Relaxed structures: LaRu2P2

In LaRu2P2, one Ru atom in 10 was replaced by Co or Cu. All runs used one cell of 25 atoms, in which the atoms and the lattice relaxed.

LaRu2P2 (I4/mmm), relaxed in SCAN (VASP):
{"group": "I4/mmm", "cell": {"a": 4.018, "c": 10.858}, "sites": [["La", "2a", 0, 0, 0], ["P", "4e", 0, 0, 0.3554], ["Ru", "4d", 0, 0.5, 0.25]]}

Co substituting for Ru in LaRu2P2 (I4/mmm), 1 in 10, relaxed in PBEsol (Quantum ESPRESSO):
{"group": "I-4", "cell": {"a": 8.883, "c": 10.749}, "sites": [["Co", "2d", 0, 0.5, 0.75], ["La", "2a", 0, 0, 0], ["La", "8g", 0.0981, 0.2999, 0.5005], ["P", "4e", 0, 0, 0.356], ["P", "8g", 0.0947, 0.3064, 0.8607], ["P", "8g", 0.1051, 0.3009, 0.1422], ["Ru", "2c", 0, 0.5, 0.25], ["Ru", "8g", 0.0994, 0.8022, 0.2435], ["Ru", "8g", 0.0996, 0.7947, 0.7488]]}

Cu substituting for Ru in LaRu2P2 (I4/mmm), 1 in 10, relaxed in PBEsol (Quantum ESPRESSO):
{"group": "I-4", "cell": {"a": 8.853, "c": 10.919}, "sites": [["Cu", "2d", 0, 0.5, 0.75], ["La", "2a", 0, 0, 0], ["La", "8g", 0.0995, 0.2991, 0.4995], ["P", "4e", 0, 0, 0.3575], ["P", "8g", 0.0969, 0.296, 0.8669], ["P", "8g", 0.1069, 0.3001, 0.1446], ["Ru", "2c", 0, 0.5, 0.25], ["Ru", "8g", 0.0977, 0.8034, 0.2449], ["Ru", "8g", 0.0994, 0.7919, 0.7459]]}

Cu substituting for Ru in LaRu2P2 (I4/mmm), 1 in 10, relaxed in SCAN (VASP):
{"group": "I-4", "cell": {"a": 8.86, "c": 11.189}, "sites": [["Cu", "2d", 0, 0.5, 0.75], ["La", "2a", 0, 0, 0], ["La", "8g", 0.1, 0.2989, 0.499], ["P", "4e", 0, 0, 0.3547], ["P", "8g", 0.0969, 0.2944, 0.8637], ["P", "8g", 0.1074, 0.3004, 0.1481], ["Ru", "2c", 0, 0.5, 0.25], ["Ru", "8g", 0.097, 0.8037, 0.2452], ["Ru", "8g", 0.0994, 0.791, 0.7454]]}
